Relaxed structures: ZrTiPd2

Films of ZrTiPd2 with (110) faces were cut to different thicknesses. Each has the bulk's composition, and bare surfaces. Indices refer to the conventional cell of the ordered crystal (P4/mmm). The in-plane lattice was held at the bulk's, and all atoms relaxed.

The (110) surface of ZrTiPd2 (P4/mmm), 6.5 Å film, relaxed in r2SCAN:
12
Lattice="7.0776 0 0 0 4.3863 0 0 0 17.33" pbc="T T F"
Ti 3.539 2.193 6.383
Zr 0 2.193 6.538
Pd 1.99 0 6.667
Pd 5.087 0 6.667
Zr 0 0 8.665
Ti 3.539 0 8.665
Pd 2.091 2.193 8.665
Pd 4.986 2.193 8.665
Pd 1.99 0 10.663
Pd 5.087 0 10.663
Zr 0 2.193 10.792
Ti 3.539 2.193 10.947

The (110) surface of ZrTiPd2 (P4/mmm), 6.5 Å film, relaxed in PBEsol:
12
Lattice="7.0543 0 0 0 4.3354 0 0 0 17.33" pbc="T T F"
Ti 3.527 2.168 6.394
Zr 0 2.168 6.566
Pd 1.979 0 6.682
Pd 5.075 0 6.682
Zr 0 0 8.665
Ti 3.527 0 8.665
Pd 2.078 2.168 8.665
Pd 4.977 2.168 8.665
Pd 1.979 0 10.648
Pd 5.075 0 10.648
Zr 0 2.168 10.764
Ti 3.527 2.168 10.936

The (110) surface of ZrTiPd2 (P4/mmm), 8.7 Å film, relaxed in r2SCAN:
16
Lattice="7.0776 0 0 0 4.3863 0 0 0 19.495" pbc="T T F"
Ti 3.539 2.193 6.353
Zr 0 2.193 6.522
Pd 1.977 0 6.657
Pd 5.101 0 6.657
Ti 3.539 0 8.641
Pd 2.08 2.193 8.602
Pd 4.998 2.193 8.602
Zr 0 0 8.722
Zr 0 2.193 10.773
Pd 2.08 0 10.893
Pd 4.998 0 10.893
Ti 3.539 2.193 10.854
Pd 1.977 2.193 12.838
Pd 5.101 2.193 12.838
Zr 0 0 12.973
Ti 3.539 0 13.142

The (110) surface of ZrTiPd2 (P4/mmm), 8.7 Å film, relaxed in PBEsol:
16
Lattice="7.0543 0 0 0 4.3354 0 0 0 19.495" pbc="T T F"
Ti 3.527 2.168 6.377
Zr 0 2.168 6.58
Pd 1.97 0 6.676
Pd 5.084 0 6.676
Ti 3.527 0 8.648
Pd 2.064 2.168 8.619
Pd 4.991 2.168 8.619
Zr 0 0 8.742
Zr 0 2.168 10.753
Ti 3.527 2.168 10.847
Pd 2.064 0 10.875
Pd 4.991 0 10.875
Pd 1.97 2.168 12.819
Pd 5.084 2.168 12.819
Zr 0 0 12.915
Ti 3.527 0 13.118

The (110) surface of ZrTiPd2 (P4/mmm), 10.8 Å film, relaxed in r2SCAN:
20
Lattice="7.0776 0 0 0 4.3863 0 0 0 21.66" pbc="T T F"
Ti 3.539 2.193 6.331
Zr 0 2.193 6.507
Pd 1.96 0 6.652
Pd 5.118 0 6.652
Ti 3.539 0 8.619
Pd 2.07 2.193 8.567
Pd 5.008 2.193 8.567
Zr 0 0 8.729
Pd 2.065 0 10.83
Pd 5.012 0 10.83
Zr 0 2.193 10.83
Ti 3.539 2.193 10.83
Zr 0 0 12.931
Ti 3.539 0 13.041
Pd 2.07 2.193 13.093
Pd 5.008 2.193 13.093
Pd 1.96 0 15.008
Pd 5.118 0 15.008
Zr 0 2.193 15.153
Ti 3.539 2.193 15.329

The (110) surface of ZrTiPd2 (P4/mmm), 10.8 Å film, relaxed in PBEsol:
20
Lattice="7.0543 0 0 0 4.3354 0 0 0 21.66" pbc="T T F"
Ti 3.527 2.168 6.369
Zr 0 2.168 6.558
Pd 1.95 0 6.686
Pd 5.104 0 6.686
Ti 3.527 0 8.641
Pd 2.05 2.168 8.594
Pd 5.004 2.168 8.594
Zr 0 0 8.753
Pd 2.046 0 10.83
Pd 5.008 0 10.83
Zr 0 2.168 10.83
Ti 3.527 2.168 10.83
Zr 0 0 12.907
Ti 3.527 0 13.019
Pd 2.05 2.168 13.066
Pd 5.004 2.168 13.066
Pd 1.95 0 14.974
Pd 5.104 0 14.974
Zr 0 2.168 15.102
Ti 3.527 2.168 15.291

The (110) surface of ZrTiPd2 (P4/mmm), 13.0 Å film, relaxed in r2SCAN:
24
Lattice="7.0776 0 0 0 4.3863 0 0 0 23.825" pbc="T T F"
Ti 3.539 2.193 6.32
Zr 0 2.193 6.508
Pd 1.959 0 6.626
Pd 5.118 0 6.626
Ti 3.539 0 8.596
Pd 2.071 2.193 8.552
Pd 5.007 2.193 8.552
Zr 0 0 8.719
Pd 2.056 0 10.797
Pd 5.021 0 10.797
Zr 0 2.193 10.834
Ti 3.539 2.193 10.812
Zr 0 0 12.991
Ti 3.539 0 13.013
Pd 2.056 2.193 13.028
Pd 5.021 2.193 13.028
Zr 0 2.193 15.106
Ti 3.539 2.193 15.229
Pd 2.071 0 15.273
Pd 5.007 0 15.273
Pd 1.959 2.193 17.199
Pd 5.118 2.193 17.199
Zr 0 0 17.317
Ti 3.539 0 17.505

The (110) surface of ZrTiPd2 (P4/mmm), 13.0 Å film, relaxed in PBEsol:
24
Lattice="7.0543 0 0 0 4.3354 0 0 0 23.825" pbc="T T F"
Ti 3.527 2.168 6.377
Zr 0 2.168 6.57
Pd 1.952 0 6.678
Pd 5.102 0 6.678
Ti 3.527 0 8.637
Pd 2.053 2.168 8.6
Pd 5.002 2.168 8.6
Zr 0 0 8.745
Pd 2.028 0 10.809
Pd 5.027 0 10.809
Zr 0 2.168 10.835
Ti 3.527 2.168 10.833
Zr 0 0 12.99
Ti 3.527 0 12.992
Pd 2.028 2.168 13.016
Pd 5.027 2.168 13.016
Zr 0 2.168 15.08
Pd 2.053 0 15.225
Pd 5.002 0 15.225
Ti 3.527 2.168 15.188
Pd 1.952 2.168 17.147
Pd 5.102 2.168 17.147
Zr 0 0 17.255
Ti 3.527 0 17.448
